Trigonal Cd2SnSe3 from first principles

Cd2SnSe3 was modelled from Pb2SnS3 (P-3m1; itself made from PbS by substitution) by replacing S by Se, then replacing Pb by Cd.

Method
Structure relaxed by PBE in our DFT code. Relaxed separately: the machine-learned potential SevenNet-0, r2SCAN (our DFT code) and LDA (VASP).

Computing times, on virtual CPUs of a shared Intel Xeon (Granite Rapids) server
Method | k-points | One run
PBE (our DFT code) | 10×10×4 | 52 s on 1 CPU
LDA (VASP) | 10×10×4 | not given
r2SCAN (our DFT code) | 10×10×4 | 1.8 min on 1 CPU
SevenNet-0 | n/a | under 1 s on 1 CPU
One run is the wall time to compute the 6-atom cell from scratch, at fixed geometry with those k-points, plus any analysis of its bands, orbitals and charges, which differs between methods.

The density of states is a broadened average over interpolated bands, and can be 20% or more from the value at the Fermi level itself.

Structure
The crystal is trigonal (P-3m1). Its primitive cell in fractional coordinates:
a, b, c = 4.142, 4.142, 10.072 Å; α, β, γ = 90°, 90°, 120°
Se 0 0 0
Se 0.3333 0.6667 0.3206
Se 0.6667 0.3333 0.6794
Sn 0 0 0.5
Cd 0.3333 0.6667 0.8396
Cd 0.6667 0.3333 0.1604

Stability
At 0 K, PBE finds no imaginary vibration at the zone centre, though SevenNet-0 finds a vibration that is very soft or unstable.

Properties
Property | Method and value
Formation energy (eV/atom) | PBE gives −0.476, SevenNet-0 gives −0.475, r2SCAN gives −0.579, LDA gives −0.467
Volume per atom (Å³) | PBE gives 24.94, SevenNet-0 gives 25.10, r2SCAN gives 24.37, LDA gives 22.96
Bulk modulus (GPa) | PBE gives 56, SevenNet-0 gives 57
Density of states at E_F (states/eV per atom) | PBE gives 0.09, r2SCAN gives 0.06, LDA gives 0.12
Shear modulus (GPa) | PBE gives 25, SevenNet-0 gives 22
Debye temperature from elasticity (K) | PBE gives 223, SevenNet-0 gives 211
Highest phonon at Γ (cm⁻¹) | PBE gives 155, SevenNet-0 gives 169

It has no band gap in PBE.